Computed properties of Cs2CuAgO2 (Fmmm)

Cs2CuAgO2 was modelled from RbAuO (I4/mmm) by replacing Rb by Cs, then replacing Au by Ag, then replacing 50% of the Ag by Cu in an ordered pattern.

How was it computed?
The geometry is from HSE06 (our DFT code, 420 eV cutoff) under symmetry constraints. Single-point runs followed with PBEsol+U (VASP; U = 4 eV on Cu d). Values from r2SCAN (our DFT code) follow a separate relaxation.

Computing times, on virtual CPUs of a shared AMD EPYC server
Method | k-points | One run
HSE06 (our DFT code) | 3×3×3 | 37 s on 2 CPUs
r2SCAN (our DFT code) | 5×5×5 | 87 s on 1 CPU
PBEsol+U (VASP) | 5×5×5 | not given
r2SCAN+D3(BJ) (our DFT code) | 5×5×5 | 41 s on 1 CPU
RS-DDH (our DFT code) | 3×3×3 | 39 s on 2 CPUs
One run is the wall time to compute the 12-atom cell from scratch, at fixed geometry with those k-points, plus any analysis of its bands, orbitals and charges, which differs between methods. One run of RS-DDH (our DFT code) leaves out the run for its permittivity. Semilocal runs correct the energies, forces and stresses of HSE06 (our DFT code) for a coarse k-mesh, and a single run's time leaves them out.

The HSE06 k-mesh is coarse, which can put its gap about 0.05 eV off.

Where are the atoms?
The crystal is orthorhombic (Fmmm). Its primitive cell in POSCAR format:
Cs2CuAgO2
1.0
-5.2241 5.2241 3.1067
5.2241 -5.2241 3.1067
4.8801 4.8801 -3.1067
O Cs Ag Cu
4 4 2 2
Direct
0.5089 0.2282 0.7371
0.4911 0.7718 0.2629
0.2282 0.5089 0.7371
0.7718 0.4911 0.2629
0.9975 0.306 0.3035
0.0025 0.694 0.6965
0.306 0.9975 0.3035
0.694 0.0025 0.6965
0.37 0.37 0.7401
0.63 0.63 0.2599
0.3585 0.6415 0
0.6415 0.3585 0

What does the calculation predict?
Property | HSE06 | r2SCAN | PBEsol+U
Band gap (eV) | 2.58 | 1.49 | 1.32
Formation energy (eV/atom) | −0.864 | −0.978 | n/a
Volume per atom (Å³) | 26.40 | 25.81 | n/a
Bulk modulus (GPa) | 24 | 26 | n/a

In HSE06 the gap is direct. The hybrid RS-DDH in our DFT code disagrees on the band gap, giving 3.45 eV. Local-orbital LDA in the program CP2K disagrees on the volume per atom, giving 23.94 Å³.

What is known of its stability?
At 0 K, PBEsol in our DFT code finds no imaginary vibration at the zone centre. Its HSE06 energy of mixing from CsAgO and CsCuO in the I4/mmm structure is −6 meV/atom.